Hexagonal BiNbSe4 from first principles

This crystal was modelled from ScNbTe4 (P-6m2; itself made from WSe2 by substitution) by replacing Te by Se, then replacing Sc by Bi.

The geometry is from PBE+D3(BJ) (our DFT code, 420 eV cutoff) under symmetry constraints. Values from LDA (GPAW) follow a separate relaxation.

Computing times, on virtual CPUs of a shared Intel Xeon (Granite Rapids) server
Method | k-points | One run
PBE+D3(BJ) (our DFT code) | 12×12×3 | 66 s on 1 CPU
LDA (GPAW) | 12×12×3 | not given
TPSS (VASP) | 12×12×3 | not given
One run is the wall time to compute the 6-atom cell from scratch, at fixed geometry with those k-points, plus any analysis of its bands, orbitals and charges, which differs between methods.

The density of states is a broadened average over interpolated bands, and can be 20% or more from the value at the Fermi level itself.

{"space_group": "P-6m2 (No. 187)", "abc_angstrom": [3.568, 3.568, 13.089], "angles": [90, 90, 120], "sites": [["Bi", "1f", 0.6667, 0.3333, 0.5], ["Nb", "1c", 0.3333, 0.6667, 0], ["Se", "2h", 0.3333, 0.6667, 0.3462], ["Se", "2i", 0.6667, 0.3333, 0.1247]]}

Property | PBE+D3(BJ) | LDA
Formation energy (eV/atom) | −0.349 | −0.363
Volume per atom (Å³) | 24.06 | 23.19
Density of states at E_F (states/eV per atom) | 0.84 | 0.82
Highest phonon at Γ (cm⁻¹) | 262 | n/a

It has no band gap in PBE+D3(BJ), and the states at the Fermi level are mainly Se p and Nb d. Local-orbital optB88-vdW in the program CP2K disagrees on the volume per atom, giving 26.20 Å³.

At 0 K, PBE+D3(BJ) finds a vibration that is very soft or unstable.